Relaxed structures: In3S4

In In3S4, one In atom in 12 (6-fold site) was replaced by Na or Cr. All runs used one cell of 28 atoms, in which the atoms and the lattice relaxed.

Na substituting for In (6-fold site) in In3S4 (I41/amd), 1 in 12, relaxed in PBEsol:
{"group": "P2/m", "cell": {"a": 7.771, "b": 7.761, "c": 10.849, "beta": 90.18}, "sites": [["In", "1a", 0, 0, 0], ["In", "1f", 0, 0.5, 0.5], ["In", "1h", 0.5, 0.5, 0.5], ["In", "2m", 0.2482, 0, 0.624], ["In", "2n", 0.2389, 0.5, 0.8808], ["In", "4o", 0.2576, 0.2499, 0.2451], ["Na", "1d", 0.5, 0, 0], ["S", "2m", 0.0219, 0, 0.2441], ["S", "2m", 0.4789, 0, 0.2553], ["S", "2n", 0.0223, 0.5, 0.2601], ["S", "2n", 0.4902, 0.5, 0.2556], ["S", "4o", 0.2414, 0.2359, 0.0078], ["S", "4o", 0.2483, 0.2713, 0.4908]]}

Cr substituting for In (6-fold site) in In3S4 (I41/amd), 1 in 12, spin-polarized, relaxed in PBEsol:
{"group": "P2/m", "cell": {"a": 7.566, "b": 7.79, "c": 10.854, "beta": 92.85}, "sites": [["Cr", "1g", 0.5, 0, 0.5], ["In", "1b", 0, 0.5, 0], ["In", "1c", 0, 0, 0.5], ["In", "1e", 0.5, 0.5, 0], ["In", "2m", 0.2555, 0, 0.8694], ["In", "2n", 0.176, 0.5, 0.5786], ["In", "4o", 0.272, 0.2571, 0.2525], ["S", "2m", 0.0274, 0, 0.254], ["S", "2m", 0.4943, 0, 0.277], ["S", "2n", 0.0325, 0.5, 0.2327], ["S", "2n", 0.4883, 0.5, 0.7547], ["S", "4o", 0.2554, 0.2613, 0.0082], ["S", "4o", 0.2751, 0.2069, 0.4893]]}
